Computed properties of Ge5Si7 (R3)

The starting structure is that of Si (P6_3/mmc), with 5/12 of the Si replaced by Ge in one ordered arrangement.

How was it computed?
We optimised the atoms and lattice with plane-wave PBEsol in GPAW, keeping the symmetry. For comparison we relaxed it with the machine-learned potential MACE-MPA-0.

Computing times, on virtual CPUs of a shared server
Method | k-points | One run
PBEsol (GPAW) | 4×4×4 | 80 s on 2 CPUs
MS2 (GPAW) | 4×4×4 | 5.1 min on 2 CPUs
MACE-MPA-0 | n/a | under 1 s on 1 CPU
One run is the wall time to compute the 12-atom cell from scratch, at fixed geometry with those k-points, plus any analysis of its bands, orbitals and charges, which differs between methods.

Where are the atoms?
The crystal is trigonal (R3). Its primitive cell in fractional coordinates:
a, b, c = 7.527, 7.527, 7.527 Å; α, β, γ = 53.31°, 53.31°, 53.31°
Si 0.1457 0.811 0.4762
Si 0.0276 0.6839 0.3541
Si 0.3138 0.3138 0.3138
Si 0.811 0.4762 0.1457
Si 0.6839 0.3541 0.0276
Si 0.4762 0.1457 0.811
Si 0.3541 0.0276 0.6839
Ge 0.6477 0.6477 0.6477
Ge 0.5203 0.5203 0.5203
Ge 0.1881 0.1881 0.1881
Ge 0.9797 0.9797 0.9797
Ge 0.852 0.852 0.852

What does the calculation predict?
Formation energy (eV/atom): PBEsol gives 0.029, MACE-MPA-0 gives 0.019
Bulk modulus (GPa): PBEsol gives 84, MACE-MPA-0 gives 83
Shear modulus (GPa): PBEsol gives 56, MACE-MPA-0 gives 48

What is known of its stability?
At 0 K, PBEsol finds no imaginary vibration at the zone centre. In PBEsol it is unstable against its elements.